WVC2 (P-6)

This crystal was derived from WTiC2 (P-6; itself made from TaN by substitution) by replacing Ti by V.

How was it computed?
r2SCAN: meta-GGA DFT (our DFT code), gave the structure
HSE06: hybrid DFT (our DFT code), relaxed for itself

Computing times, on virtual CPUs of a shared AMD EPYC server
Method | k-points | One run
r2SCAN (our DFT code) | 7×7×5 | 41 s on 1 CPU
r2SCAN+SOC (our DFT code) | 7×7×5 | 1.8 min on 1 CPU
MS-PBEl (VASP) | 7×7×5 | not given
HSE03 (our DFT code) | 7×7×5 | 69 s on 4 CPUs
HSE06 (our DFT code) | 7×7×5 | 76 s on 4 CPUs
One run is the wall time to compute the 12-atom cell from scratch, at fixed geometry with those k-points, plus any analysis of its bands, orbitals and charges, which differs between methods.

The formation energy's elemental references include diamond-cubic C. The resistivity is only the part that phonons cause in a perfect, ordered crystal, by the Boltzmann equation with harmonic phonons and no thermal expansion. In tests, half of 74 compounds measured 1.1 to 2 times r2SCAN's value, or 1.2 to 2.1 times PBEsol's, in part from their defects. A quarter measured more, carbides often several times as much, and a few about a third less than was computed. Spin-orbit coupling is left out, and can matter with W: in tests with Ta, W, Re, Ir and Pt, leaving it out put the resistivity 4 to 36% low. The mean over directions is the inverse of the mean conductivity, and is near a polycrystal's value. HSE06 tends to make a metal's bands too wide and its moments too large, so a GGA is often nearer to measurement.

What does the calculation predict?
Property | Method and value
Formation energy (eV/atom) | r2SCAN gives −0.020, HSE06 gives 0.008
Volume per atom (Å³) | r2SCAN gives 10.58, HSE06 gives 10.41
Resistivity from phonons at 300 K (mean over directions), in μΩ cm | r2SCAN gives 50.8

It has no band gap in r2SCAN, and the states at the Fermi level are mainly V d, W d and C p. It has none in HSE03 or HSE06 either.

What is known of its stability?
At 0 K, r2SCAN finds no imaginary vibration in a supercell of 96 atoms.

Where are the atoms?
The crystal is hexagonal (P-6). Its primitive cell in fractional coordinates:
a, b, c = 5.093, 5.093, 5.653 Å; α, β, γ = 90°, 90°, 120°
C 0.3806 0.9975 0.7469
C 0.6169 0.6194 0.7469
C 0.0025 0.3831 0.7469
C 0.3806 0.9975 0.2531
C 0.6169 0.6194 0.2531
C 0.0025 0.3831 0.2531
V 0 0 0.7504
V 0 0 0.2496
V 0.3333 0.6667 0.5
W 0.3333 0.6667 0
W 0.6667 0.3333 0
W 0.6667 0.3333 0.5